Relaxed structures: RuCoPbO6

In RuCoPbO6 at 8 GPa, every Co atom was replaced by Rh or Ir. Each began in the structure of RuCoPbO6, and the atoms and the lattice relaxed at 8 GPa within its symmetry.

RuCoPbO6 (P312), at 8 GPa, spin-polarized, relaxed in LDA (VASP) (doubtful):
{"group": "P312", "cell": {"a": 4.978, "c": 4.495}, "sites": [["Co", "1d", "1/3", "2/3", 0.5], ["O", "6l", 0.0099, 0.3857, 0.2739], ["Pb", "1a", 0, 0, 0], ["Ru", "1f", "2/3", "1/3", 0.5]]}

RuCoPbO6 (P312), at 8 GPa, spin-polarized, relaxed in optB88-vdW (SIESTA) (doubtful):
{"group": "P312", "cell": {"a": 5.088, "c": 4.666}, "sites": [["Co", "1d", "1/3", "2/3", 0.5], ["O", "6l", 0.0088, 0.3905, 0.277], ["Pb", "1a", 0, 0, 0], ["Ru", "1f", "2/3", "1/3", 0.5]]}

RuRhPbO6 (P312), at 8 GPa, spin-polarized, relaxed in r2SCAN (our DFT code):
{"group": "P312", "cell": {"a": 5.101, "c": 4.56}, "sites": [["O", "6l", 0.3636, 0.0053, 0.2636], ["Pb", "1a", 0, 0, 0], ["Rh", "1d", "1/3", "2/3", 0.5], ["Ru", "1f", "2/3", "1/3", 0.5]]}

RuRhPbO6 (P312), at 8 GPa, spin-polarized, relaxed in PBEsol (our DFT code) (doubtful):
{"group": "P312", "cell": {"a": 5.19, "c": 4.543}, "sites": [["O", "6l", 0.3804, 0.0051, 0.2723], ["Pb", "1a", 0, 0, 0], ["Rh", "1d", "1/3", "2/3", 0.5], ["Ru", "1f", "2/3", "1/3", 0.5]]}

RuRhPbO6 (P312), at 8 GPa, spin-polarized, relaxed in HSE06 (our DFT code):
{"group": "P312", "cell": {"a": 5.041, "c": 4.553}, "sites": [["O", "6l", 0.359, 0.0095, 0.2637], ["Pb", "1a", 0, 0, 0], ["Rh", "1d", "1/3", "2/3", 0.5], ["Ru", "1f", "2/3", "1/3", 0.5]]}

RuIrPbO6 (P312), at 8 GPa, spin-polarized, relaxed in r2SCAN (our DFT code):
{"group": "P312", "cell": {"a": 5.244, "c": 4.668}, "sites": [["Ir", "1d", "1/3", "2/3", 0.5], ["O", "6l", 0.3816, 0.002, 0.2774], ["Pb", "1a", 0, 0, 0], ["Ru", "1f", "2/3", "1/3", 0.5]]}

RuIrPbO6 (P312), at 8 GPa, spin-polarized, relaxed in PBEsol (our DFT code):
{"group": "P312", "cell": {"a": 5.246, "c": 4.599}, "sites": [["Ir", "1d", "1/3", "2/3", 0.5], ["O", "6l", 0.3825, 0.002, 0.277], ["Pb", "1a", 0, 0, 0], ["Ru", "1f", "2/3", "1/3", 0.5]]}

RuIrPbO6 (P312), at 8 GPa, spin-polarized, relaxed in LDA (VASP) (doubtful):
{"group": "P312", "cell": {"a": 5.241, "c": 4.44}, "sites": [["Ir", "1d", "1/3", "2/3", 0.5], ["O", "6l", 0.3813, 0.0037, 0.2709], ["Pb", "1a", 0, 0, 0], ["Ru", "1f", "2/3", "1/3", 0.5]]}

RuIrPbO6 (P312), at 8 GPa, spin-polarized, relaxed in optB88-vdW (SIESTA):
{"group": "P312", "cell": {"a": 5.332, "c": 4.607}, "sites": [["Ir", "1d", "1/3", "2/3", 0.5], ["O", "6l", 0.3855, 0.0014, 0.2739], ["Pb", "1a", 0, 0, 0], ["Ru", "1f", "2/3", "1/3", 0.5]]}
